Monoclinic Pd2PtCd2Se8 from first principles

Pd2PtCd2Se8 was built from Pd3Zn2O8 (C2/m) by replacing 33.3% of the Pd by Pt in an ordered pattern, then replacing Zn by Cd, then replacing O by Se.

How was it computed?
Structure relaxed by r2SCAN in the program VASP. Also run on that structure: SG4 (VASP). Relaxed separately: PBEsol (Quantum ESPRESSO).

Computing times, on virtual CPUs of a shared Intel Xeon server
Method | k-points | One run
r2SCAN (VASP) | 5×5×5 | not given
PBEsol (Quantum ESPRESSO) | 5×5×5 | 4 min on 8 CPUs
SG4 (VASP) | 5×5×5 | not given
rSCAN (VASP) | 5×5×5 | not given
One run is the wall time to compute the 13-atom cell from scratch, at fixed geometry with those k-points, plus any analysis of its bands, orbitals and charges, which differs between methods.

SG4 is a GGA for solids, built on the semiclassical atom's expansion to fourth order. The density of states is a broadened average over interpolated bands, and can be 20% or more from the value at the Fermi level itself.

Where are the atoms?
data_Pd2PtCd2Se8
_symmetry_space_group_name_H-M 'C2/m'
_symmetry_Int_Tables_number 12
_cell_length_a 12.417
_cell_length_b 7.595
_cell_length_c 6.634
_cell_angle_alpha 90
_cell_angle_beta 102.49
_cell_angle_gamma 90
loop_
_atom_site_label
_atom_site_fract_x
_atom_site_fract_y
_atom_site_fract_z
Se1 0.1066 0 0.372
Se2 0.3778 0 0.5477
Se3 0.3866 0.2737 0.1369
Cd1 0.7019 0 0.1167
Pt1 0 0 0
Pd1 0 0.2447 0.5

What does the calculation predict?
Method | Formation energy (eV/atom) | Volume per atom (Å³) | Density of states within 0.4 eV of E_F (states/eV per atom)
r2SCAN | −0.369 | 23.49 | 0.26
PBEsol | −0.301 | 22.50 | 0.34
SG4 | n/a | n/a | 0.34

It has no band gap in r2SCAN, and the states at the Fermi level are mainly Se p and Pd d. The machine-learned potential SevenNet-l3i5 has no result, as it relaxes the crystal to another structure.